Monoclinic Mo2WRu3Ni6 from first principles

Mo2WRu3Ni6 was built from WRuNi2 (P4/mmm) by replacing 66.7% of the W by Mo in an ordered pattern.

How was it computed?
Structure relaxed by r2SCAN in our DFT code. Relaxed separately: the hybrid HSE06 (our DFT code) and PBEsol (our DFT code).

Computing times, on virtual CPUs of a shared AMD EPYC server
Method | k-points | One run
r2SCAN (our DFT code) | 7×7×5 | 2.5 min on 1 CPU
PBEsol (our DFT code) | 7×7×5 | 99 s on 1 CPU
HSE06 (our DFT code) | 7×7×5 | 2.7 min on 8 CPUs
RPA@r2SCAN (VASP) | n/a | not given
One run is the wall time to compute the 12-atom cell from scratch, at fixed geometry with those k-points, plus any analysis of its bands, orbitals and charges, which differs between methods. The RPA's time for a cell covers about twenty starts of its program, on the primitive cell and several k-meshes, which count as one run.

The properties listed below are for a state with no moment on Ni. HSE06 tends to make a metal's bands too wide and its moments too large, so a GGA is often nearer to measurement. The density of states is a broadened average over interpolated bands, and can be 20% or more from the value at the Fermi level itself.

Where are the atoms?
data_Mo2WRu3Ni6
_symmetry_space_group_name_H-M 'C2/m'
_symmetry_Int_Tables_number 12
_cell_length_a 9.137
_cell_length_b 5.135
_cell_length_c 6.373
_cell_angle_alpha 90
_cell_angle_beta 92.21
_cell_angle_gamma 90
loop_
_atom_site_label
_atom_site_fract_x
_atom_site_fract_y
_atom_site_fract_z
Ni1 0.25 0.25 0.5
Ni2 0.0831 0.2493 0.1677
Ru1 0 0.5 0.5
Ru2 0.8328 0 0.1661
Mo1 0.3336 0 0.1662
W1 0 0 0.5

What does the calculation predict?
Property | Method and value
Formation energy (eV/atom) | r2SCAN gives 0.001, HSE06 gives 0.074, PBEsol gives −0.041
Volume per atom (Å³) | r2SCAN gives 12.45, HSE06 gives 12.29, PBEsol gives 12.31
Bulk modulus (GPa) | PBEsol gives 284
Density of states within 0.4 eV of E_F (states/eV per atom) | r2SCAN gives 0.83, HSE06 gives 0.54, PBEsol gives 0.89
Shear modulus (GPa) | PBEsol gives 133

It has no band gap in r2SCAN, and the states at the Fermi level are mainly Ni d and Mo d. It has none in HSE06 either. The machine-learned potential SevenNet-l3i5 disagrees on the shear modulus, giving 71 GPa.

What is known of its stability?
At 0 K, r2SCAN finds no imaginary vibration at the zone centre, though the machine-learned potential SevenNet-l3i5 finds it unstable, with imaginary vibration in a supercell of 48 atoms (down to 46i cm⁻¹). The RPA's numerical error is about 5 meV per atom in a crystal with a clear gap and 15 in one without, or at times three times that, so it doesn't resolve smaller differences. Its formation energies count from magnetic elements whose own energies can be 0.1 to 0.2 eV per atom off. Between two structures, the frozen 4f shell of W can add up to 5 meV per atom for each 1% by which their volumes differ. In RPA@r2SCAN (VASP), at the r2SCAN geometry, this crystal's formation energy from the elements is 0.003 eV/atom, and its energy of mixing from WRuNi2 and MoRuNi2 in the P4/mmm structure is −21.1 meV/atom.